Relaxed structures: RuS2

In RuS2, one Ru atom in 8 was replaced by Mn or Co. All runs used one cell of 24 atoms, in which the atoms and the lattice relaxed.

RuS2 (Pnnm), relaxed in r2SCAN:
{"group": "Pnnm", "cell": {"a": 4.564, "b": 5.648, "c": 3.579}, "sites": [["Ru", "2a", 0, 0, 0], ["S", "4g", 0.1969, 0.6176, 0]]}

RuS2 (Pnnm), relaxed in PBE:
{"group": "Pnnm", "cell": {"a": 4.576, "b": 5.668, "c": 3.598}, "sites": [["Ru", "2a", 0, 0, 0], ["S", "4g", 0.1999, 0.6189, 0]]}

Mn substituting for Ru in RuS2 (Pnnm), 1 in 8, spin-polarized, relaxed in r2SCAN:
{"group": "C2/m", "cell": {"a": 9.159, "b": 14.186, "c": 7.261, "beta": 129.08}, "sites": [["Mn", "2d", 0, 0.5, 0.5], ["Ru", "2c", 0, 0, 0.5], ["Ru", "4g", 0, 0.1245, 0], ["Ru", "4g", 0, 0.3749, 0], ["Ru", "4h", 0, 0.2523, 0.5], ["S", "4i", 0.0894, 0.5, 0.8738], ["S", "4i", 0.0947, 0, 0.8836], ["S", "8j", 0.0927, 0.2503, 0.8822], ["S", "8j", 0.2101, 0.1254, 0.6186], ["S", "8j", 0.2107, 0.3778, 0.6176]]}

Mn substituting for Ru in RuS2 (Pnnm), 1 in 8, spin-polarized, relaxed in PBE:
{"group": "C2/m", "cell": {"a": 9.187, "b": 14.249, "c": 7.283, "beta": 129.07}, "sites": [["Mn", "2d", 0, 0.5, 0.5], ["Ru", "2c", 0, 0, 0.5], ["Ru", "4g", 0, 0.1244, 0], ["Ru", "4g", 0, 0.375, 0], ["Ru", "4h", 0, 0.2526, 0.5], ["S", "4i", 0.0868, 0.5, 0.8715], ["S", "4i", 0.0926, 0, 0.8823], ["S", "8j", 0.0905, 0.2503, 0.8809], ["S", "8j", 0.2093, 0.1254, 0.6201], ["S", "8j", 0.2098, 0.3782, 0.6193]]}

Co substituting for Ru in RuS2 (Pnnm), 1 in 8, spin-polarized, relaxed in r2SCAN:
{"group": "C2/m", "cell": {"a": 9.134, "b": 14.291, "c": 7.218, "beta": 128.88}, "sites": [["Co", "2d", 0, 0.5, 0.5], ["Ru", "2c", 0, 0, 0.5], ["Ru", "4g", 0, 0.1257, 0], ["Ru", "4g", 0, 0.3752, 0], ["Ru", "4h", 0, 0.251, 0.5], ["S", "4i", 0.0908, 0.5, 0.8749], ["S", "4i", 0.0951, 0, 0.8859], ["S", "8j", 0.0929, 0.2504, 0.8827], ["S", "8j", 0.2099, 0.1254, 0.616], ["S", "8j", 0.2106, 0.3749, 0.6166]]}

Co substituting for Ru in RuS2 (Pnnm), 1 in 8, spin-polarized, relaxed in PBE:
{"group": "C2/m", "cell": {"a": 9.156, "b": 14.348, "c": 7.249, "beta": 128.93}, "sites": [["Co", "2d", 0, 0.5, 0.5], ["Ru", "2c", 0, 0, 0.5], ["Ru", "4g", 0, 0.1252, 0], ["Ru", "4g", 0, 0.3753, 0], ["Ru", "4h", 0, 0.2512, 0.5], ["S", "4i", 0.088, 0.5, 0.8734], ["S", "4i", 0.0928, 0, 0.884], ["S", "8j", 0.0905, 0.2504, 0.8812], ["S", "8j", 0.2086, 0.3759, 0.6181], ["S", "8j", 0.2092, 0.1253, 0.6176]]}
